Computed properties of ZrCrO5 (Pm)

This crystal was modelled from ZrMoO5 (Pm; itself made from Ta2O5 by substitution) by replacing Mo by Cr.

How was it computed?
We optimised the atoms and lattice with plane-wave PBEsol in VASP, keeping the symmetry. For comparison we relaxed it with the machine-learned potential PET-MAD-S 1.6.

Computing times, on virtual CPUs of a shared server
Method | k-points | One run
PBEsol (VASP) | 10×10×6 | 2 min on 6 CPUs
PET-MAD-S 1.6 | n/a | under 1 s on 1 CPU
One run is the wall time to compute the 7-atom cell from scratch, at fixed geometry with those k-points, plus any analysis of its bands, orbitals and charges, which differs between methods.

A machine-learned potential finds that this structure, once disturbed, distorts and gains at least 82 meV per atom. The properties listed below are for a state with no moment on Cr.

What does the calculation predict?
Band gap (eV): PBEsol gives 0.10
Formation energy (eV/atom): PBEsol gives −2.248
Volume per atom (Å³): PBEsol gives 12.18, PET-MAD-S 1.6 gives 12.21

What is known of its stability?
At 0 K, PET-MAD-S 1.6 finds it unstable, with imaginary vibration at the zone centre (down to 570i cm⁻¹).

Where are the atoms?
The crystal is monoclinic (Pm). Its primitive cell in extended XYZ format, in Å:
7
Lattice="3.8875 0 0.3304 0 3.5669 0 -1.2582 0 6.0403" pbc="T T T"
O 1.735 1.783 5.015
O 0.356 1.783 2.001
O -0.298 0 5.033
O 2.734 0 0.728
O 1.906 0 3.276
Zr 0.771 0 1.331
Cr 1.999 0 4.913

Zr has 6 O at 1.95 to 2.35 Å; Cr has 5 O at 1.64 to 1.93 Å.